Relaxed structures: Ti6PdSb2

In Ti6PdSb2, every Pd atom was replaced by Zn or Ag. Each began in the structure of Ti6PdSb2, and the atoms and the lattice relaxed within its symmetry.

Ti6PdSb2 (P-62m), relaxed in PBEsol (our DFT code):
{"group": "P-62m", "cell": {"a": 7.308, "c": 3.416}, "sites": [["Pd", "1a", 0, 0, 0], ["Sb", "2d", "1/3", "2/3", 0.5], ["Ti", "3f", 0, 0.3998, 0], ["Ti", "3g", 0, 0.746, 0.5]]}

Ti6PdSb2 (P-62m), relaxed in optB86b-vdW (VASP):
{"group": "P-62m", "cell": {"a": 7.348, "c": 3.44}, "sites": [["Pd", "1a", 0, 0, 0], ["Sb", "2d", "1/3", "2/3", 0.5], ["Ti", "3f", 0, 0.3992, 0], ["Ti", "3g", 0, 0.7462, 0.5]]}

Ti6PdSb2 (P-62m), relaxed in rMS-RPBEl (VASP):
{"group": "P-62m", "cell": {"a": 7.384, "c": 3.454}, "sites": [["Pd", "1a", 0, 0, 0], ["Sb", "2d", "1/3", "2/3", 0.5], ["Ti", "3f", 0, 0.4009, 0], ["Ti", "3g", 0, 0.7464, 0.5]]}

Ti6PdSb2 (P-62m), relaxed in LAK (VASP):
{"group": "P-62m", "cell": {"a": 7.446, "c": 3.486}, "sites": [["Pd", "1a", 0, 0, 0], ["Sb", "2d", "1/3", "2/3", 0.5], ["Ti", "3f", 0, 0.4018, 0], ["Ti", "3g", 0, 0.7466, 0.5]]}

Ti6PdSb2 (P-62m), relaxed in HSE06 (our DFT code):
{"group": "P-62m", "cell": {"a": 7.329, "c": 3.432}, "sites": [["Pd", "1a", 0, 0, 0], ["Sb", "2d", "1/3", "2/3", 0.5], ["Ti", "3f", 0, 0.4022, 0], ["Ti", "3g", 0, 0.7461, 0.5]]}

Ti6PdSb2 (P-62m), relaxed in HISS+SOC (our DFT code):
{"group": "P-62m", "cell": {"a": 7.303, "c": 3.421}, "sites": [["Pd", "1a", 0, 0, 0], ["Sb", "2d", "1/3", "2/3", 0.5], ["Ti", "3f", 0, 0.4037, 0], ["Ti", "3g", 0, 0.7456, 0.5]]}

Ti6ZnSb2 (P-62m), relaxed in PBEsol (our DFT code):
{"group": "P-62m", "cell": {"a": 7.127, "c": 3.576}, "sites": [["Sb", "2d", "1/3", "2/3", 0.5], ["Ti", "3f", 0, 0.3963, 0], ["Ti", "3g", 0, 0.7573, 0.5], ["Zn", "1a", 0, 0, 0]]}

Ti6ZnSb2 (P-62m), relaxed in optB86b-vdW (VASP):
{"group": "P-62m", "cell": {"a": 7.164, "c": 3.608}, "sites": [["Sb", "2d", "1/3", "2/3", 0.5], ["Ti", "3f", 0, 0.3954, 0], ["Ti", "3g", 0, 0.7579, 0.5], ["Zn", "1a", 0, 0, 0]]}

Ti6ZnSb2 (P-62m), relaxed in rMS-RPBEl (VASP):
{"group": "P-62m", "cell": {"a": 7.201, "c": 3.616}, "sites": [["Sb", "2d", "1/3", "2/3", 0.5], ["Ti", "3f", 0, 0.3968, 0], ["Ti", "3g", 0, 0.7568, 0.5], ["Zn", "1a", 0, 0, 0]]}

Ti6ZnSb2 (P-62m), relaxed in HSE06 (our DFT code):
{"group": "P-62m", "cell": {"a": 7.117, "c": 3.64}, "sites": [["Sb", "2d", "1/3", "2/3", 0.5], ["Ti", "3f", 0, 0.3987, 0], ["Ti", "3g", 0, 0.7596, 0.5], ["Zn", "1a", 0, 0, 0]]}

Ti6ZnSb2 (P-62m), relaxed in HISS+SOC (our DFT code):
{"group": "P-62m", "cell": {"a": 7.049, "c": 3.688}, "sites": [["Sb", "2d", "1/3", "2/3", 0.5], ["Ti", "3f", 0, 0.3989, 0], ["Ti", "3g", 0, 0.7612, 0.5], ["Zn", "1a", 0, 0, 0]]}

Ti6AgSb2 (P-62m), relaxed in PBEsol (our DFT code):
{"group": "P-62m", "cell": {"a": 7.292, "c": 3.496}, "sites": [["Ag", "1a", 0, 0, 0], ["Sb", "2d", "1/3", "2/3", 0.5], ["Ti", "3f", 0, 0.4026, 0], ["Ti", "3g", 0, 0.7419, 0.5]]}

Ti6AgSb2 (P-62m), relaxed in optB86b-vdW (VASP):
{"group": "P-62m", "cell": {"a": 7.329, "c": 3.524}, "sites": [["Ag", "1a", 0, 0, 0], ["Sb", "2d", "1/3", "2/3", 0.5], ["Ti", "3f", 0, 0.4022, 0], ["Ti", "3g", 0, 0.7423, 0.5]]}

Ti6AgSb2 (P-62m), relaxed in rMS-RPBEl (VASP):
{"group": "P-62m", "cell": {"a": 7.365, "c": 3.542}, "sites": [["Ag", "1a", 0, 0, 0], ["Sb", "2d", "1/3", "2/3", 0.5], ["Ti", "3f", 0, 0.4035, 0], ["Ti", "3g", 0, 0.7422, 0.5]]}

Ti6AgSb2 (P-62m), relaxed in LAK (VASP):
{"group": "P-62m", "cell": {"a": 7.445, "c": 3.557}, "sites": [["Ag", "1a", 0, 0, 0], ["Sb", "2d", "1/3", "2/3", 0.5], ["Ti", "3f", 0, 0.4042, 0], ["Ti", "3g", 0, 0.7399, 0.5]]}

Ti6AgSb2 (P-62m), relaxed in HSE06 (our DFT code):
{"group": "P-62m", "cell": {"a": 7.303, "c": 3.529}, "sites": [["Ag", "1a", 0, 0, 0], ["Sb", "2d", "1/3", "2/3", 0.5], ["Ti", "3f", 0, 0.4052, 0], ["Ti", "3g", 0, 0.7417, 0.5]]}

Ti6AgSb2 (P-62m), relaxed in HISS+SOC (our DFT code):
{"group": "P-62m", "cell": {"a": 7.261, "c": 3.543}, "sites": [["Ag", "1a", 0, 0, 0], ["Sb", "2d", "1/3", "2/3", 0.5], ["Ti", "3f", 0, 0.4078, 0], ["Ti", "3g", 0, 0.7414, 0.5]]}
